Relaxed structures: Ti3VSi4

A uniaxial stress strained Ti3VSi4 along [100]. Positive strain is tensile. Indices refer to the conventional cell of the ordered crystal (Pmmm). The atoms and the rest of the lattice relaxed, so that the only stress is the imposed one.

Ti3VSi4 (Pmmm), -2.4% uniaxial strain along [100], relaxed in PBEsol (Quantum ESPRESSO):
{"group": "Pmmm", "cell": {"a": 3.417, "b": 4.21, "c": 7.599}, "sites": [["Si", "2q", 0, 0, 0.2535], ["Si", "2t", 0.5, 0.5, 0.2558], ["Ti", "1b", 0.5, 0, 0], ["Ti", "1d", 0.5, 0, 0.5], ["Ti", "1e", 0, 0.5, 0], ["V", "1g", 0, 0.5, 0.5]]}

Ti3VSi4 (Pmmm), -1.2% uniaxial strain along [100], relaxed in PBEsol (Quantum ESPRESSO):
{"group": "Pmmm", "cell": {"a": 3.459, "b": 4.198, "c": 7.555}, "sites": [["Si", "2q", 0, 0, 0.2537], ["Si", "2t", 0.5, 0.5, 0.2556], ["Ti", "1b", 0.5, 0, 0], ["Ti", "1d", 0.5, 0, 0.5], ["Ti", "1e", 0, 0.5, 0], ["V", "1g", 0, 0.5, 0.5]]}

Ti3VSi4 (Pmmm), +1.2% uniaxial strain along [100], relaxed in PBEsol (Quantum ESPRESSO):
{"group": "Pmmm", "cell": {"a": 3.543, "b": 4.162, "c": 7.486}, "sites": [["Si", "2q", 0, 0, 0.2541], ["Si", "2t", 0.5, 0.5, 0.2553], ["Ti", "1b", 0.5, 0, 0], ["Ti", "1d", 0.5, 0, 0.5], ["Ti", "1e", 0, 0.5, 0], ["V", "1g", 0, 0.5, 0.5]]}

Ti3VSi4 (Pmmm), +2.4% uniaxial strain along [100], relaxed in PBEsol (Quantum ESPRESSO):
{"group": "Pmmm", "cell": {"a": 3.585, "b": 4.137, "c": 7.462}, "sites": [["Si", "2q", 0, 0, 0.2541], ["Si", "2t", 0.5, 0.5, 0.2551], ["Ti", "1b", 0.5, 0, 0], ["Ti", "1d", 0.5, 0, 0.5], ["Ti", "1e", 0, 0.5, 0], ["V", "1g", 0, 0.5, 0.5]]}

Ti3VSi4 (Pmmm), +2.4% uniaxial strain along [100], other dimensions held, relaxed in PBEsol (Quantum ESPRESSO):
{"group": "Pmmm", "cell": {"a": 3.585, "b": 4.18, "c": 7.518}, "sites": [["Si", "2q", 0, 0, 0.2542], ["Si", "2t", 0.5, 0.5, 0.2553], ["Ti", "1b", 0.5, 0, 0], ["Ti", "1d", 0.5, 0, 0.5], ["Ti", "1e", 0, 0.5, 0], ["V", "1g", 0, 0.5, 0.5]]}
